Relaxed structures from a DFT study of β-Ga2O3 (C2/m) with Ce on 4.17% of the Ga sites (1.6×10²¹ cm⁻³); periodic array of neutral dopants, site beside 6 O, at the undoped r2SCAN lattice

They can include metastable forms, forms that only their symmetry keeps from distorting, and reference structures, such as a clean host or a free molecule. Many lattices were held, and may come from another functional.

A doped cell (1 Ce, 23 Ga and 36 O atoms, net moment 0.8 μB), relaxed in r2SCAN on the undoped crystal's lattice:
60
Lattice="4.7396 4.5596 5.6432 -4.7396 4.5596 -5.6432 -7.5168 4.5596 5.6385" pbc="T T T"
Ga -4.007 4.483 -3.963
O -3.52 4.57 -2.191
Ga -6.85 7.599 -1.643
O -5.787 6.105 -1.415
Ga -3.909 6.071 -0.961
O -8.174 7.599 -0.353
O -2.013 3.04 -0.332
O -2.045 6.068 -0.313
O -10.221 9.12 0.342
O -4.112 4.547 0.36
O -4.118 7.599 0.404
Ga -8.352 6.069 1.033
Ga -8.352 9.13 1.033
Ga -2.26 4.602 1.067
Ga -2.236 7.599 1.087
O -0.425 1.276 1.371
O -0.425 4.804 1.371
O -6.453 6.067 1.368
O -0.331 7.599 1.41
O -6.453 9.132 1.368
Ga -5.477 7.599 1.631
Ce 0.727 3.04 1.671
Ga -5.442 4.566 1.663
Ga 0.732 6.157 1.68
O -2.507 3.04 2.206
O -2.668 6.096 2.241
O -8.712 7.599 2.194
O -2.668 9.102 2.241
O -8.736 10.668 2.189
O -4.931 7.599 3.349
O -4.947 4.533 3.422
O -4.947 10.666 3.422
O 1.22 6.069 3.452
O 1.357 3.04 3.686
Ga -2.039 6.069 3.957
Ga -8.221 7.599 3.963
Ga -2.039 9.13 3.957
Ga -8.254 10.634 3.986
O -1.048 4.534 4.228
O -1.053 7.599 4.25
O -7.21 6.08 4.263
O -7.21 9.119 4.263
O -7.247 12.159 4.264
Ga -5.249 6.083 4.502
Ga -5.249 9.115 4.502
Ga 0.854 7.599 4.592
Ga -5.339 12.159 4.604
Ga 0.83 4.569 4.682
O 2.695 4.571 5.33
O -3.36 6.025 5.263
O -3.36 9.173 5.263
O -5.271 7.599 5.764
O 0.628 6.092 6.003
O -5.481 10.638 5.986
Ga -3.527 7.599 6.623
Ga 2.48 6.037 6.71
O -1.674 7.599 7.01
Ga -0.703 6.073 7.306
O -3.997 9.091 7.832
Ga -3.514 9.125 9.629

A doped cell (1 Ce, 23 Ga and 36 O atoms, net moment 0.8 μB), relaxed in r2SCAN on the undoped crystal's lattice:
60
Lattice="4.7396 4.5596 5.6432 -4.7396 4.5596 -5.6432 -7.5168 4.5596 5.6385" pbc="T T T"
Ga -4.033 4.545 -3.971
O -3.634 4.539 -2.194
Ga -6.845 7.599 -1.679
O -5.824 6.099 -1.391
Ga -3.919 6.09 -1.07
O -2.026 3.039 -0.367
O -8.157 7.6 -0.355
O -2.046 6.098 -0.318
O -4.041 4.593 0.313
O -4.104 7.6 0.338
O -10.265 9.077 0.325
Ga -2.201 1.518 1.032
Ga -2.201 4.563 1.033
Ga -8.325 6.146 1.021
Ga -8.327 9.054 1.022
Ga -2.233 7.6 1.073
O -0.312 7.599 1.328
O -0.323 1.493 1.395
O -0.323 4.585 1.394
O -6.397 6.057 1.402
O -6.397 9.142 1.401
Ga 0.621 3.039 1.645
Ga -5.253 4.628 1.695
Ga 0.706 6.093 1.671
Ga -5.422 7.6 1.672
O -2.594 3.04 2.19
O -2.611 6.07 2.209
O -8.678 7.599 2.195
O -2.612 9.131 2.209
O -8.878 10.31 2.372
O 1.217 3.04 3.397
O 1.106 6.101 3.449
O -4.906 7.599 3.442
O -4.927 4.566 3.476
O -4.927 10.632 3.476
Ga -2.094 6.052 3.968
Ga -8.215 7.599 3.96
Ga -2.094 9.148 3.968
O -7.28 12.159 4.026
Ga -8.233 10.563 4.07
O -1.085 4.54 4.25
O -7.194 6.106 4.3
O -1.148 7.6 4.279
O -7.195 9.093 4.298
Ga 0.819 4.55 4.572
Ga -5.306 6.082 4.602
Ga 0.782 7.6 4.608
Ga -5.307 9.117 4.603
Ga -5.348 12.159 4.581
O 2.693 4.542 5.325
O -3.43 5.935 5.258
O -3.429 9.263 5.258
O -5.613 7.6 5.939
O 0.698 6.046 5.955
O -5.526 10.68 5.968
Ce -3.514 7.6 6.971
O -1.322 7.599 7.016
Ga -0.513 6.01 7.339
O -4.136 9.45 8.015
Ga -3.493 9.196 9.713
